Relaxed structures: Ta2O5

Biaxial strain was applied to Ta2O5 in the (001) plane. Positive strain is tensile. The atoms and the rest of the lattice relaxed, so that the only stress is the imposed one.

Ta2O5 (Pmm2), -1% biaxial strain in the (001) plane, relaxed in PBE (VASP):
{"group": "Pmm2", "cell": {"a": 3.827, "b": 7.342, "c": 6.272}, "sites": [["O", "1a", 0, 0, 0.1158], ["O", "1b", 0, 0.5, 0.8636], ["O", "1c", 0.5, 0, 0.429], ["O", "1d", 0.5, 0.5, 0.5644], ["O", "2g", 0, 0.1732, 0.7035], ["O", "2g", 0, 0.2991, 0.3297], ["O", "2h", 0.5, 0.2742, 0.0249], ["Ta", "1a", 0, 0, 0.4628], ["Ta", "1b", 0, 0.5, 0.5278], ["Ta", "2g", 0, 0.2516, 0.9972]]}

Ta2O5 (Pmm2), +1% biaxial strain in the (001) plane, relaxed in PBE (VASP):
{"group": "Pmm2", "cell": {"a": 3.905, "b": 7.49, "c": 6.195}, "sites": [["O", "1a", 0, 0, 0.1259], ["O", "1b", 0, 0.5, 0.8778], ["O", "1c", 0.5, 0, 0.4427], ["O", "1d", 0.5, 0.5, 0.5635], ["O", "2g", 0, 0.1804, 0.6961], ["O", "2g", 0, 0.3125, 0.3204], ["O", "2h", 0.5, 0.2548, 0.009], ["Ta", "1a", 0, 0, 0.4718], ["Ta", "1b", 0, 0.5, 0.534], ["Ta", "2g", 0, 0.2503, 0.0037]]}

Ta2O5 (Pmm2), +2% biaxial strain in the (001) plane, relaxed in PBE (VASP):
{"group": "Pmm2", "cell": {"a": 3.943, "b": 7.565, "c": 6.163}, "sites": [["O", "1a", 0, 0, 0.1291], ["O", "1b", 0, 0.5, 0.8806], ["O", "1c", 0.5, 0, 0.4485], ["O", "1d", 0.5, 0.5, 0.5613], ["O", "2g", 0, 0.1824, 0.6938], ["O", "2g", 0, 0.3166, 0.3177], ["O", "2h", 0.5, 0.2506, 0.0057], ["Ta", "1a", 0, 0, 0.4748], ["Ta", "1b", 0, 0.5, 0.5353], ["Ta", "2g", 0, 0.25, 0.0052]]}

Ta2O5 (Pmm2), +2% biaxial strain in the (001) plane, other dimensions held, relaxed in PBE (VASP):
{"group": "Pmm2", "cell": {"a": 3.943, "b": 7.565, "c": 6.231}, "sites": [["O", "1a", 0, 0, 0.1299], ["O", "1b", 0, 0.5, 0.8798], ["O", "1c", 0.5, 0, 0.4489], ["O", "1d", 0.5, 0.5, 0.5611], ["O", "2g", 0, 0.1818, 0.6948], ["O", "2g", 0, 0.3173, 0.3166], ["O", "2h", 0.5, 0.2506, 0.0057], ["Ta", "1a", 0, 0, 0.4769], ["Ta", "1b", 0, 0.5, 0.5331], ["Ta", "2g", 0, 0.25, 0.0051]]}
